Relaxed structures: Sr2ScAu4Ga3

One point defect at a time was put into Sr2ScAu4Ga3: Sc-on-Ga antisite (4-fold site); Au-on-Ga antisite (5-fold site). The perfect cell has 30 atoms. Its lattice was held, and the atoms relaxed.

Sr2ScAu4Ga3 (P-4m2), relaxed in r2SCAN:
{"group": "P-4m2", "cell": {"a": 4.481, "c": 11.013}, "sites": [["Au", "1c", 0.5, 0.5, 0.5], ["Au", "1d", 0, 0, 0.5], ["Au", "2g", 0, 0.5, 0.1454], ["Ga", "1b", 0.5, 0.5, 0], ["Ga", "2g", 0, 0.5, 0.3774], ["Sc", "1a", 0, 0, 0], ["Sr", "2g", 0, 0.5, 0.7343]]}

Sr2ScAu4Ga3 (P-4m2), relaxed in PBEsol:
{"group": "P-4m2", "cell": {"a": 4.43, "c": 10.993}, "sites": [["Au", "1c", 0.5, 0.5, 0.5], ["Au", "1d", 0, 0, 0.5], ["Au", "2g", 0, 0.5, 0.1454], ["Ga", "1b", 0.5, 0.5, 0], ["Ga", "2g", 0, 0.5, 0.3764], ["Sc", "1a", 0, 0, 0], ["Sr", "2g", 0, 0.5, 0.7349]]}

A neutral Sc-on-Ga antisite (4-fold site) in Sr2ScAu4Ga3 (P-4m2), 30-atom cell, relaxed in r2SCAN:
{"group": "C222", "cell": {"a": 6.337, "b": 19.01, "c": 11.013}, "sites": [["Au", "2c", 0, 0.5, 0.5], ["Au", "2d", 0, 0, 0.5], ["Au", "4h", 0, 0.1592, 0.5], ["Au", "4h", 0, 0.3415, 0.5], ["Au", "4k", 0.25, 0.25, 0.1614], ["Au", "8l", 0.2448, 0.4132, 0.8622], ["Ga", "4g", 0, 0.1667, 0], ["Ga", "4k", 0.25, 0.25, 0.3949], ["Ga", "8l", 0.2467, 0.4215, 0.6315], ["Sc", "2a", 0, 0, 0], ["Sc", "2b", 0, 0.5, 0], ["Sc", "4g", 0, 0.3209, 0], ["Sr", "4k", 0.25, 0.25, 0.7219], ["Sr", "8l", 0.2449, 0.0857, 0.2666]]}

A neutral Sc-on-Ga antisite (4-fold site) in Sr2ScAu4Ga3 (P-4m2), 30-atom cell, relaxed in PBEsol:
{"group": "C222", "cell": {"a": 6.266, "b": 18.797, "c": 10.993}, "sites": [["Au", "2c", 0, 0.5, 0.5], ["Au", "2d", 0, 0, 0.5], ["Au", "4h", 0, 0.1586, 0.5], ["Au", "4h", 0, 0.3416, 0.5], ["Au", "4k", 0.25, 0.25, 0.161], ["Au", "8l", 0.2456, 0.413, 0.862], ["Ga", "4g", 0, 0.1671, 0], ["Ga", "4k", 0.25, 0.25, 0.3939], ["Ga", "8l", 0.2468, 0.4215, 0.6324], ["Sc", "2a", 0, 0, 0], ["Sc", "2b", 0, 0.5, 0], ["Sc", "4g", 0, 0.3212, 0], ["Sr", "4k", 0.25, 0.25, 0.7224], ["Sr", "8l", 0.2451, 0.0857, 0.2654]]}

A neutral Au-on-Ga antisite (5-fold site) in Sr2ScAu4Ga3 (P-4m2), 30-atom cell, relaxed in r2SCAN:
30
Lattice="4.4808 4.4808 0 -4.4808 8.9615 0 0 0 11.0132" pbc="T T T"
Sc 0.041 4.451 0.045
Sc 4.44 4.51 0.045
Ga 2.225 6.711 0.043
Ga -2.225 11.212 0.043
Au -2.235 8.963 1.573
Au 2.235 8.96 1.573
Au 2.24 4.481 1.674
Sr -0.009 6.736 2.866
Sr 0.009 11.187 2.866
Sr 0 2.24 3.034
Ga -2.203 8.918 4.112
Ga 2.203 9.005 4.112
Ga 2.24 4.481 4.219
Au -0.049 4.674 5.407
Au 2.047 6.781 5.405
Au -2.047 11.142 5.405
Au 0.049 13.249 5.407
Au -2.24 6.721 5.523
Au 0 8.962 5.556
Au 0 2.24 6.818
Ga -0.084 6.786 6.953
Ga 0.084 11.137 6.953
Sr 2.24 4.481 7.976
Sr -2.17 4.395 8.085
Sr -2.311 9.047 8.085
Au 0 2.24 9.509
Au 0.018 6.684 9.461
Au -0.018 11.239 9.461
Ga -2.24 6.721 10.995
Sc 0 8.962 10.978

A neutral Au-on-Ga antisite (5-fold site) in Sr2ScAu4Ga3 (P-4m2), 30-atom cell, relaxed in PBEsol:
30
Lattice="4.4304 4.4304 0 -4.4304 8.8608 0 0 0 10.9929" pbc="T T T"
Sc 0.037 4.41 0.042
Sc 4.393 4.45 0.042
Ga 2.202 6.635 0.044
Ga -2.202 11.087 0.044
Au -2.211 8.861 1.57
Au 2.211 8.86 1.57
Au 2.215 4.43 1.668
Sr -0.005 6.655 2.861
Sr 0.005 11.067 2.861
Sr 0 2.215 3.009
Ga -2.175 8.816 4.092
Ga 2.175 8.906 4.092
Ga 2.215 4.43 4.202
Au -0.051 4.599 5.408
Au 2.045 6.705 5.409
Au -2.045 11.016 5.409
Au 0.051 13.123 5.408
Au -2.215 6.646 5.505
Au 0 8.861 5.53
Au 0 2.215 6.829
Ga -0.075 6.706 6.935
Ga 0.075 11.016 6.935
Sr 2.215 4.43 7.971
Sr -2.149 4.352 8.079
Sr -2.282 8.94 8.079
Au 0.018 6.616 9.436
Au -0.018 11.106 9.436
Au 0 2.215 9.493
Ga -2.215 6.646 10.977
Sc 0 8.861 10.963
